Computed properties of Ti4TaSiGe6 (P2)

This crystal was built from Ti2SiGe3 (P2/c; itself made from TiGe2 by substitution) by replacing 50% of the Si by Ta in an ordered pattern.

How was it computed?
We optimised the atoms and lattice with plane-wave PBEsol in VASP, keeping the symmetry. For comparison we relaxed it with the machine-learned potential PET-OMat-S and LAK (VASP).

Computing times, on virtual CPUs of a shared server
Method | k-points | Work | Runs | Total CPU time
PBEsol (VASP) | 7×4×7 | 3 cells of 12 atoms, relaxed | 27 | 7.9 h
LAK (VASP) | 7×4×7 | 3 cells of 12 atoms, relaxed | 15 | 6.1 h
PET-OMat-S | n/a | 3 cells of 12 atoms, relaxed, some with phonons | 134 | 0.8 min
This crystal was computed as one of a series. A total includes any relaxation, mostly from another method's geometry, and further runs for band edges, spin states, other properties or references, whose cells and meshes can differ.

The density of states is a broadened average over interpolated bands, and can be 20% or more from the value at the Fermi level itself.

Where are the atoms?
The crystal is monoclinic (P2). Its primitive cell in fractional coordinates:
a, b, c = 4.977, 8.441, 5.068 Å; α, β, γ = 90°, 118.56°, 90°
Ta 0 0.4479 0.75
Si 0 0.5449 0.25
Ti 0.5 0.3733 0.25
Ti 0 0.1125 0.75
Ti 0 0.8842 0.25
Ti 0.5 0.6283 0.75
Ge 0.5 0.693 0.25
Ge 0 0.7816 0.75
Ge 0.5 0.0433 0.25
Ge 0 0.2239 0.25
Ge 0.5 0.3075 0.75
Ge 0.5 0.9594 0.75

What does the calculation predict?
Method | Formation energy (eV/atom) | Volume per atom (Å³) | Density of states within 0.4 eV of E_F (states/eV per atom)
PBEsol | −0.438 | 15.58 | 0.50
PET-OMat-S | −0.359 | 16.14 | n/a
LAK | n/a | 16.32 | 0.44

It has no band gap in PBEsol, and the states at the Fermi level are mainly Ti d. Local-orbital BLYP in the program SIESTA disagrees on the formation energy, giving −0.130 eV/atom.

What is known of its stability?
At 0 K, PET-OMat-S finds it unstable against strain.